Crystal record: MgZnHg2STe3 (Pm)

This crystal was modelled from MgZn3STe3 (Pm; itself made from ZnTe by substitution) by replacing 66.7% of the Zn by Hg in an ordered pattern.

VASP relaxed the cell in PBEsol, with PBE PAW potentials (Mg, S, Zn, Te, Hg), a 450 eV cutoff, Gaussian smearing of 0.02 eV. A copy was also relaxed with the hybrid HSE06 (VASP) and the machine-learned potential MACE-MPA-0.

Computing times, on virtual CPUs of a shared Intel Xeon server
Method | k-points | One run
PBEsol (VASP) | 4×6×4 | not given
r2SCAN (GPAW) | 4×6×4 | 3.1 min on 8 CPUs
HSE06 (VASP) | 2×4×2 | not given
MACE-MPA-0 | n/a | under 1 s on 1 CPU
One run is the wall time to compute the 8-atom cell from scratch, at fixed geometry with those k-points, plus any analysis of its bands, orbitals and charges, which differs between methods. Semilocal runs correct the energies, forces and stresses of HSE06 (VASP) for a coarse k-mesh, and a single run's time leaves them out.

Spin-orbit coupling is left out of the properties listed below, though the crystal holds Hg and Te. The formation energy's elemental references include the S8 molecule. The HSE06 k-mesh is coarse, which can put its gap about 0.1 eV off.

The crystal is monoclinic (Pm). Its primitive cell in fractional coordinates:
a, b, c = 7.597, 4.414, 7.506 Å; α, β, γ = 90°, 108.17°, 90°
Mg 0.7035 0.5 0.7295
S 0.363 0.5 0.6096
Hg 0.256 0 0.7479
Hg 0.7626 0 0.2446
Zn 0.2672 0.5 0.2799
Te 0.376 0 0.1435
Te 0.8683 0 0.6317
Te 0.9034 0.5 0.1133

Mg has 1 S at 2.46 and 3 Te at 2.75 to 2.81 Å; Zn has 1 S at 2.35 and 3 Te at 2.65 to 2.67 Å.

Property | PBEsol | HSE06 | MACE-MPA-0
Band gap (eV) | 0.00 | 0.68 | n/a
Formation energy (eV/atom) | −0.398 | −0.551 | −0.446
Volume per atom (Å³) | 29.90 | 30.59 | 31.96
Bulk modulus (GPa) | 44 | n/a | n/a
Harmonic-mean electron mass (m_e) | n/a | 0.108 | n/a
Harmonic-mean hole mass (m_e) | n/a | 0.24 | n/a

It has no band gap in PBEsol.

At 0 K, PBEsol finds no imaginary vibration at the zone centre, though MACE-MPA-0 finds a vibration that is very soft or unstable.